In3Ga5Al2As10 (Pm)

This crystal was derived from In4AlAs5 (R3m; itself made from InAs by substitution) by replacing 62.5% of the In by Ga in an ordered pattern.

Structure relaxed by PBE in the program VASP. Relaxed separately: the machine-learned potential PET-OMat-S.

Computing times, on virtual CPUs of a shared server
Method | k-points | One run
PBE (VASP) | 5×3×1 | 7.8 min on 2 CPUs
PET-OMat-S | n/a | under 1 s on 1 CPU
One run is the wall time to compute the 20-atom cell from scratch, at fixed geometry with those k-points, plus any analysis of its bands, orbitals and charges, which differs between methods.

The crystal is monoclinic (Pm). Its primitive cell in POSCAR format:
In3Ga5Al2As10
1.0
-2.0791 -3.6012 0
-6.2426 3.6042 0.008
2.0972 -1.2108 -16.9677
Al As In Ga
2 10 3 5
Direct
0.5 0.0475 0.6478
0 0.5524 0.6456
0 0.0119 0.993
0.5 0.4874 0.0012
0.5 0.8886 0.2069
0 0.4104 0.1966
0 0.7987 0.4027
0.5 0.3029 0.4109
0 0.2008 0.6032
0.5 0.7019 0.5992
0.5 0.0852 0.7936
0 0.6139 0.7917
0.5 0.8504 0.0506
0.5 0.2521 0.255
0.5 0.4476 0.8455
0 0.3493 0.0493
0 0.7472 0.2545
0 0.1479 0.455
0.5 0.6517 0.4524
0 0.9521 0.8453

At 0 K, PET-OMat-S finds no imaginary vibration in a supercell of 40 atoms. Its PBE energy of mixing from In4AlAs5 and Ga4AlAs5 in the Cm structure is +12 meV/atom.

Formation energy (eV/atom): PBE gives −0.318, PET-OMat-S gives −0.314
Volume per atom (Å³): PBE gives 25.43, PET-OMat-S gives 25.43
Bulk modulus (GPa): PET-OMat-S gives 56

It has no band gap in PBE. The tight-binding model GFN1-xTB has no result, as it failed a test of convergence.